Relaxed structures: Zr2Si

In Zr2Si, every Si atom was replaced by Sn or Pb. Each began in the structure of Zr2Si, and the atoms and the lattice relaxed within its symmetry.

Zr2Si (I4/mcm), relaxed in r2SCAN (VASP):
{"group": "I4/mcm", "cell": {"a": 6.628, "c": 5.298}, "sites": [["Si", "4a", 0, 0, 0.25], ["Zr", "8h", 0.1576, 0.3424, 0.5]]}

Zr2Si (I4/mcm), relaxed in OFR2 (VASP):
{"group": "I4/mcm", "cell": {"a": 6.588, "c": 5.275}, "sites": [["Si", "4a", 0, 0, 0.25], ["Zr", "8h", 0.1576, 0.3424, 0.5]]}

Zr2Sn (I4/mcm), relaxed in PBEsol (Quantum ESPRESSO):
{"group": "I4/mcm", "cell": {"a": 6.846, "c": 5.693}, "sites": [["Sn", "4a", 0, 0, 0.25], ["Zr", "8h", 0.1494, 0.3506, 0]]}

Zr2Sn (I4/mcm), relaxed in OFR2 (VASP):
{"group": "I4/mcm", "cell": {"a": 6.881, "c": 5.692}, "sites": [["Sn", "4a", 0, 0, 0.25], ["Zr", "8h", 0.15, 0.35, 0]]}

Zr2Pb (I4/mcm), relaxed in PBEsol (Quantum ESPRESSO):
{"group": "I4/mcm", "cell": {"a": 6.893, "c": 5.841}, "sites": [["Pb", "4a", 0, 0, 0.25], ["Zr", "8h", 0.1475, 0.3525, 0]]}

Zr2Pb (I4/mcm), relaxed in OFR2 (VASP):
{"group": "I4/mcm", "cell": {"a": 6.918, "c": 5.839}, "sites": [["Pb", "4a", 0, 0, 0.25], ["Zr", "8h", 0.1482, 0.3518, 0]]}
